Relaxed structures: SnPt2Te6

In SnPt2Te6, every Pt atom was replaced by Zr, Mo or W. Each began in the structure of SnPt2Te6, and the atoms and the lattice relaxed within its symmetry.

SnPt2Te6 (P-3m1), relaxed in rev-vdW-DF2 (VASP):
{"group": "P-3m1", "cell": {"a": 4.114, "c": 16.529}, "sites": [["Pt", "2c", 0, 0, 0.3435], ["Sn", "1a", 0, 0, 0], ["Te", "2d", "1/3", "2/3", 0.2608], ["Te", "2d", "1/3", "2/3", 0.5763], ["Te", "2d", "1/3", "2/3", 0.8874]]}

SnZr2Te6 (P-3m1), held on the lattice of SnPt2Te6, relaxed in rev-vdW-DF2 (VASP):
{"group": "P-3m1", "cell": {"a": 4.114, "c": 16.532}, "sites": [["Sn", "1a", 0, 0, 0], ["Te", "2d", "1/3", "2/3", 0.2348], ["Te", "2d", "1/3", "2/3", 0.5723], ["Te", "2d", "1/3", "2/3", 0.9019], ["Zr", "2c", 0, 0, 0.3326]]}
